TiTa2Mo (Pm-3m)

TiTa2Mo was modelled from TiTa2Mo (Immm; itself a constructed crystal) by relaxing it anew from a structure of space group Fm-3m, then rearranging the Ti and Mo atoms into a pattern of space group Pm-3m.

Method
Structure relaxed by r2SCAN in the program VASP. Relaxed separately: PBEsol (VASP) and the machine-learned potential PET-MAD-S 1.6.

Computing times, on virtual CPUs of a shared Intel Xeon server
Method | k-points | One run
r2SCAN (VASP) | 5×5×5 | not given
r2SCAN (GPAW) | 5×5×5 | 28 min on 8 CPUs
PBEsol (VASP) | 5×5×5 | not given
rMS-RPBEl (VASP) | 5×5×5 | not given
LAK (VASP) | 5×5×5 | not given
PET-MAD-S 1.6 | n/a | under 1 s on 1 CPU
One run is the wall time to compute the 16-atom cell from scratch, at fixed geometry with those k-points, plus any analysis of its bands, orbitals and charges, which differs between methods.

The density of states is a broadened average over interpolated bands, and can be 20% or more from the value at the Fermi level itself.

Structure
The crystal is cubic (Pm-3m). Its primitive cell in fractional coordinates:
a, b, c = 6.494, 6.494, 6.494 Å; α, β, γ = 90°, 90°, 90°
Ti 0 0 0
Ti 0 0.5 0.5
Ti 0.5 0 0.5
Ti 0 0 0.5
Mo 0.5 0.5 0
Mo 0.5 0.5 0.5
Mo 0.5 0 0
Mo 0 0.5 0
Ta 0.2563 0.2563 0.2437
Ta 0.2563 0.7437 0.7563
Ta 0.7437 0.2563 0.7563
Ta 0.7437 0.7437 0.2437
Ta 0.7437 0.7437 0.7563
Ta 0.7437 0.2563 0.2437
Ta 0.2563 0.7437 0.2437
Ta 0.2563 0.2563 0.7563

Stability
At 0 K, PET-MAD-S 1.6 finds no imaginary vibration at the zone centre. In r2SCAN another ordering, of space group P4/mmm, lies 11 meV/atom lower.

Properties
Property | Method and value
Formation energy (eV/atom) | r2SCAN gives −0.045, PBEsol gives −0.048, PET-MAD-S 1.6 gives −0.107
Volume per atom (Å³) | r2SCAN gives 17.12, PBEsol gives 16.65, PET-MAD-S 1.6 gives 17.27
Bulk modulus (GPa) | PET-MAD-S 1.6 gives 143
Density of states within 0.4 eV of E_F (states/eV per atom) | r2SCAN gives 1.30, PBEsol gives 1.35

It has no band gap in r2SCAN, and the states at the Fermi level are mainly Ta d and Ti d.